Relaxed structures: Fe3Cu

The Fe and Cu atoms of Fe3Cu were arranged in different patterns on the sites that they share. All patterns used one cell of 8 atoms, and the atoms and the lattice relaxed.

Fe3Cu (P63/mmc), spin-polarized, relaxed in PBEsol (VASP):
{"group": "P6_3/mmc", "cell": {"a": 4.958, "c": 4.031}, "sites": [["Cu", "2c", "1/3", "2/3", 0.25], ["Fe", "6h", 0.1609, 0.3218, 0.75]]}

Fe3Cu (P63/mmc), spin-polarized, relaxed in LDA (our DFT code):
{"group": "P6_3/mmc", "cell": {"a": 4.88, "c": 3.969}, "sites": [["Cu", "2c", "1/3", "2/3", 0.25], ["Fe", "6h", 0.1615, 0.3229, 0.75]]}

Fe3Cu (P63/mmc), spin-polarized, relaxed in r2SCAN+rVV10 (our DFT code) (doubtful):
{"group": "P6_3/mmc", "cell": {"a": 5.074, "c": 4.234}, "sites": [["Cu", "2d", "1/3", "2/3", 0.75], ["Fe", "6h", 0.1655, 0.3311, 0.25]]}

Fe3Cu (Pmm2), spin-polarized, relaxed in PBEsol (VASP):
{"group": "Pmm2", "cell": {"a": 2.397, "b": 4.143, "c": 4.476}, "sites": [["Cu", "1b", 0, 0.5, 0.842], ["Fe", "1a", 0, 0, 0.1471], ["Fe", "1c", 0.5, 0, 0.6422], ["Fe", "1d", 0.5, 0.5, 0.346]]}

Fe3Cu (Pmm2), spin-polarized, relaxed in LDA (our DFT code) (doubtful):
{"group": "Pmm2", "cell": {"a": 2.403, "b": 3.934, "c": 4.287}, "sites": [["Cu", "1b", 0, 0.5, 0.8341], ["Fe", "1a", 0, 0, 0.1595], ["Fe", "1c", 0.5, 0, 0.6513], ["Fe", "1d", 0.5, 0.5, 0.3323]]}

Fe3Cu (Pmm2), spin-polarized, relaxed in r2SCAN+rVV10 (our DFT code):
{"group": "Pmm2", "cell": {"a": 2.456, "b": 4.254, "c": 4.52}, "sites": [["Cu", "1b", 0, 0.5, 0.842], ["Fe", "1a", 0, 0, 0.1482], ["Fe", "1c", 0.5, 0, 0.643], ["Fe", "1d", 0.5, 0.5, 0.344]]}

Fe3Cu (Cmcm), spin-polarized, relaxed in r2SCAN+rVV10 (our DFT code):
{"group": "Cmcm", "cell": {"a": 5.535, "b": 8.264, "c": 4.087}, "sites": [["Cu", "4c", 0, 0.1385, 0.75], ["Fe", "4c", 0, 0.3703, 0.25], ["Fe", "8g", 0.2499, 0.3836, 0.75]]}
